Relaxed structures: Ta3NbRu2

The Nb and Ta atoms of Ta3NbRu2 were arranged in different patterns on the sites that they share. All patterns used one cell of 12 atoms with 8 of these sites, and the atoms and the lattice relaxed.

Ta3NbRu2 (Pm), relaxed in r2SCAN:
{"group": "Pm", "cell": {"a": 4.502, "b": 4.516, "c": 5.362, "beta": 114.81}, "sites": [["Nb", "1a", 0.3335, 0, 0.6671], ["Ru", "1a", 0.9987, 0, 0.9979], ["Ru", "1b", 0.5027, 0.5, 0.005], ["Ta", "1a", 0.6607, 0, 0.3215], ["Ta", "1b", 0.1645, 0.5, 0.3287], ["Ta", "1b", 0.84, 0.5, 0.6797]]}

Ta3NbRu2 (Pm), relaxed in PBEsol:
{"group": "Pm", "cell": {"a": 4.487, "b": 4.499, "c": 5.312, "beta": 114.94}, "sites": [["Nb", "1a", 0.3341, 0, 0.6683], ["Ru", "1a", 0.9988, 0, 0.9981], ["Ru", "1b", 0.5022, 0.5, 0.0041], ["Ta", "1a", 0.6609, 0, 0.3221], ["Ta", "1b", 0.1641, 0.5, 0.3281], ["Ta", "1b", 0.8398, 0.5, 0.6793]]}

Ta3NbRu2 (P-1), relaxed in PBEsol:
{"group": "P-1", "cell": {"a": 5.319, "b": 6.258, "c": 6.465, "alpha": 90.07, "beta": 107.95, "gamma": 107.08}, "sites": [["Nb", "2i", 0.1776, 0.6697, 0.92], ["Ru", "2i", 0.4963, 0.9989, 0.2631], ["Ru", "2i", 0.4986, 0.4997, 0.2627], ["Ta", "2i", 0.1696, 0.1673, 0.4159], ["Ta", "2i", 0.171, 0.6678, 0.4164], ["Ta", "2i", 0.1862, 0.1713, 0.9224]]}

Ta3NbRu2 (C2/m), relaxed in PBEsol:
{"group": "C2/m", "cell": {"a": 8.981, "b": 9.001, "c": 5.314, "beta": 115.06}, "sites": [["Nb", "4i", 0.0805, 0, 0.8234], ["Ru", "4h", 0, 0.2562, 0.5], ["Ru", "4i", 0.2451, 0.5, 0.5016], ["Ta", "4i", 0.0829, 0.5, 0.8294], ["Ta", "8j", 0.169, 0.2495, 0.176]]}

Ta3NbRu2 (P1), relaxed in r2SCAN:
12
Lattice="1.5687 1.6321 -4.8607 0.0042 -6.4916 0.0139 -6.2825 0.0053 -0.0012" pbc="T T T"
Ru -4.714 1.556 -4.849
Ru -1.572 1.553 -4.849
Ta -3.14 -3.239 -3.315
Ta 0.001 -3.242 -3.314
Ta -3.141 0.016 -3.261
Ta 0 0.014 -3.261
Nb -4.709 -4.857 -1.555
Nb -1.567 -4.86 -1.555
Ta -4.711 -1.625 -1.595
Ta -1.57 -1.627 -1.594
Ru -3.139 -3.16 -0.002
Ru 0.002 -3.162 -0.001

Ta3NbRu2 (P1), relaxed in PBEsol:
12
Lattice="1.563 1.6283 -4.8167 0.0034 -6.4677 0.0165 -6.2569 0.0045 -0.0004" pbc="T T T"
Ru -4.693 1.546 -4.804
Ru -1.565 1.543 -4.804
Ta -3.128 -3.227 -3.288
Ta 0.001 -3.23 -3.287
Ta -3.128 0.019 -3.226
Ta 0 0.016 -3.225
Ta -4.692 -1.62 -1.583
Ta -1.564 -1.622 -1.583
Nb -4.69 -4.839 -1.532
Nb -1.561 -4.841 -1.532
Ru -3.127 -3.142 -0.003
Ru 0.001 -3.145 -0.003
